Relaxed structures: ZnIn2Se4

In ZnIn2Se4, every In atom was replaced by Ga or Tl. Each began in the structure of ZnIn2Se4, and the atoms and the lattice relaxed within its symmetry.

ZnIn2Se4 (I-4), relaxed in r2SCAN (our DFT code):
{"group": "I-4", "cell": {"a": 5.748, "c": 11.636}, "sites": [["In", "2b", 0, 0, 0.5], ["In", "2d", 0, 0.5, 0.75], ["Se", "8g", 0.2189, 0.2603, 0.1301], ["Zn", "2a", 0, 0, 0]]}

ZnIn2Se4 (I-4), relaxed in LDA (VASP):
{"group": "I-4", "cell": {"a": 5.61, "c": 11.362}, "sites": [["In", "2b", 0, 0, 0.5], ["In", "2d", 0, 0.5, 0.75], ["Se", "8g", 0.2082, 0.2685, 0.1336], ["Zn", "2a", 0, 0, 0]]}

ZnIn2Se4 (I-4), relaxed in r2SCAN+D3(BJ) (our DFT code):
{"group": "I-4", "cell": {"a": 5.704, "c": 11.541}, "sites": [["In", "2b", 0, 0, 0.5], ["In", "2d", 0, 0.5, 0.75], ["Se", "8g", 0.2159, 0.2629, 0.1312], ["Zn", "2a", 0, 0, 0]]}

ZnGa2Se4 (I-4), relaxed in r2SCAN (our DFT code):
{"group": "I-4", "cell": {"a": 5.567, "c": 10.935}, "sites": [["Ga", "2b", 0, 0, 0.5], ["Ga", "2d", 0, 0.5, 0.75], ["Se", "8g", 0.2362, 0.7429, 0.3678], ["Zn", "2a", 0, 0, 0]]}

ZnGa2Se4 (I-4), relaxed in LDA (VASP):
{"group": "I-4", "cell": {"a": 5.44, "c": 10.76}, "sites": [["Ga", "2b", 0, 0, 0.5], ["Ga", "2d", 0, 0.5, 0.75], ["Se", "8g", 0.2296, 0.7336, 0.3649], ["Zn", "2a", 0, 0, 0]]}

ZnGa2Se4 (I-4), relaxed in r2SCAN+D3(BJ) (our DFT code):
{"group": "I-4", "cell": {"a": 5.524, "c": 10.869}, "sites": [["Ga", "2b", 0, 0, 0.5], ["Ga", "2d", 0, 0.5, 0.75], ["Se", "8g", 0.2341, 0.7405, 0.3669], ["Zn", "2a", 0, 0, 0]]}

ZnTl2Se4 (I-4), relaxed in PBEsol (our DFT code):
{"group": "I-4", "cell": {"a": 5.703, "c": 11.71}, "sites": [["Se", "8g", 0.1974, 0.269, 0.1327], ["Tl", "2b", 0, 0, 0.5], ["Tl", "2d", 0, 0.5, 0.75], ["Zn", "2a", 0, 0, 0]]}

ZnTl2Se4 (I-4), relaxed in LDA (VASP):
{"group": "I-4", "cell": {"a": 5.636, "c": 11.547}, "sites": [["Se", "8g", 0.1937, 0.2718, 0.1339], ["Tl", "2b", 0, 0, 0.5], ["Tl", "2d", 0, 0.5, 0.75], ["Zn", "2a", 0, 0, 0]]}

ZnTl2Se4 (I-4), relaxed in r2SCAN+D3(BJ) (our DFT code):
{"group": "I-4", "cell": {"a": 5.744, "c": 11.74}, "sites": [["Se", "8g", 0.2024, 0.2648, 0.1314], ["Tl", "2b", 0, 0, 0.5], ["Tl", "2d", 0, 0.5, 0.75], ["Zn", "2a", 0, 0, 0]]}

ZnTl2Se4 (I-4), held on the lattice of ZnIn2Se4, relaxed in r2SCAN (our DFT code):
{"group": "I-4", "cell": {"a": 5.748, "c": 11.634}, "sites": [["Se", "8g", 0.2016, 0.2655, 0.1319], ["Tl", "2b", 0, 0, 0.5], ["Tl", "2d", 0, 0.5, 0.75], ["Zn", "2a", 0, 0, 0]]}

ZnTl2Se4 (I-4), held on the lattice of ZnIn2Se4, relaxed in PBEsol (our DFT code):
{"group": "I-4", "cell": {"a": 5.675, "c": 11.5}, "sites": [["Se", "8g", 0.1941, 0.272, 0.1344], ["Tl", "2b", 0, 0, 0.5], ["Tl", "2d", 0, 0.5, 0.75], ["Zn", "2a", 0, 0, 0]]}

ZnTl2Se4 (I-4), held on the lattice of ZnIn2Se4, relaxed in LDA (VASP):
{"group": "I-4", "cell": {"a": 5.61, "c": 11.362}, "sites": [["Se", "8g", 0.1907, 0.2745, 0.1354], ["Tl", "2b", 0, 0, 0.5], ["Tl", "2d", 0, 0.5, 0.75], ["Zn", "2a", 0, 0, 0]]}

ZnTl2Se4 (I-4), held on the lattice of ZnIn2Se4, relaxed in r2SCAN+D3(BJ) (our DFT code):
{"group": "I-4", "cell": {"a": 5.704, "c": 11.541}, "sites": [["Se", "8g", 0.1989, 0.268, 0.133], ["Tl", "2b", 0, 0, 0.5], ["Tl", "2d", 0, 0.5, 0.75], ["Zn", "2a", 0, 0, 0]]}
